Computed properties of In4BP3As2 (R3m)

This crystal was built from In4GaP3As2 (R3m; itself made from InP by substitution) by replacing Ga by B.

Method
The geometry is from PBEsol (VASP, 520 eV cutoff) under symmetry constraints. Values from the machine-learned potential PET-OMat-S follow a separate relaxation.

Computing times, on virtual CPUs of a shared server
Method | k-points | One run
PBEsol (VASP) | 8×8×8 | 1.9 min on 6 CPUs
PET-OMat-S | n/a | under 1 s on 1 CPU
One run is the wall time to compute the 10-atom cell from scratch, at fixed geometry with those k-points, plus any analysis of its bands, orbitals and charges, which differs between methods.

A machine-learned potential finds that this structure, once disturbed, distorts and gains at least 115 meV per atom. The density of states is a broadened average over interpolated bands, and can be 20% or more from the value at the Fermi level itself. The formation energy's elemental references include orthorhombic P.

Structure
The crystal is trigonal (R3m). Its primitive cell in POSCAR format:
In4BP3As2
1.0
-4.0463 0 0
-2.0231 3.5042 0
2.0231 -1.1681 -16.7396
P B As In
3 1 2 4
Direct
0.9436 0.9436 0.8308
0.1543 0.1543 0.463
0.3461 0.3461 0.0383
0.5994 0.5994 0.7981
0.5586 0.5586 0.6759
0.7506 0.7506 0.2519
0.9942 0.9942 0.9826
0.2045 0.2045 0.6134
0.8025 0.8025 0.4075
0.3962 0.3962 0.1885

Stability
At 0 K, PET-OMat-S finds almost no stiffness against one strain. In PBEsol it is unstable against its elements.

Properties
Method | Formation energy (eV/atom) | Volume per atom (Å³) | Density of states at E_F (states/eV per atom)
PBEsol | 0.071 | 23.74 | 0.05
PET-OMat-S | 0.053 | 24.74 | n/a

It has no band gap in PBEsol, and the states at the Fermi level are mainly As p and P p.